Tetragonal Mg6AgZn from first principles

Mg6AgZn was derived from Mg6AuZn (I4/mmm) by replacing Au by Ag.

We optimised the atoms and lattice with plane-wave r2SCAN in our DFT code, keeping the symmetry. For comparison we relaxed it with PBEsol (our DFT code) and the machine-learned potential PET-OMat-S.

Computing times, on virtual CPUs of a shared AMD EPYC server
Method | k-points | One run
r2SCAN (our DFT code) | 9×9×9 | 70 s on 1 CPU
PBEsol (our DFT code) | 9×9×9 | 37 s on 1 CPU
mBEEF (VASP) | 9×9×9 | not given
LAK (VASP) | 9×9×9 | not given
HSE06 (our DFT code) | 7×7×7 | 56 s on 8 CPUs
PET-OMat-S | n/a | under 1 s on 1 CPU
One run is the wall time to compute the 8-atom cell from scratch, at fixed geometry with those k-points, plus any analysis of its bands, orbitals and charges, which differs between methods.

The resistivity is only the part that phonons cause in a perfect, ordered crystal, by the Boltzmann equation with harmonic phonons and no thermal expansion. In tests, half of 74 compounds measured 1.1 to 2 times r2SCAN's value, or 1.2 to 2.1 times PBEsol's, in part from their defects. A quarter measured more, carbides often several times as much, and a few about a third less than was computed. The mean over directions is the inverse of the mean conductivity, and is near a polycrystal's value.

The crystal is tetragonal (I4/mmm). Its primitive cell in POSCAR format:
Mg6AgZn
1.0
-4.6472 0 0
0 4.6472 0
2.3236 -2.3236 -7.4585
Mg Zn Ag
6 1 1
Direct
0.7502 0.7502 0.5004
0.2498 0.2498 0.4996
0.8912 0.3912 0.7825
0.1088 0.6088 0.2175
0.3912 0.8912 0.7825
0.6088 0.1088 0.2175
0.5 0.5 0
0 0 0

Property | Method and value
Formation energy (eV/atom) | r2SCAN gives −0.056, PBEsol gives −0.064, PET-OMat-S gives −0.073
Volume per atom (Å³) | r2SCAN gives 20.13, PBEsol gives 20.06, PET-OMat-S gives 20.55
Resistivity from phonons at 300 K (mean over directions), in μΩ cm | r2SCAN gives 7.37, PBEsol gives 6.53
Bulk modulus (GPa) | PBEsol gives 45, PET-OMat-S gives 40

It has no band gap in r2SCAN. It has none in HSE06 either.

At 0 K, r2SCAN finds no imaginary vibration in a supercell of 216 atoms.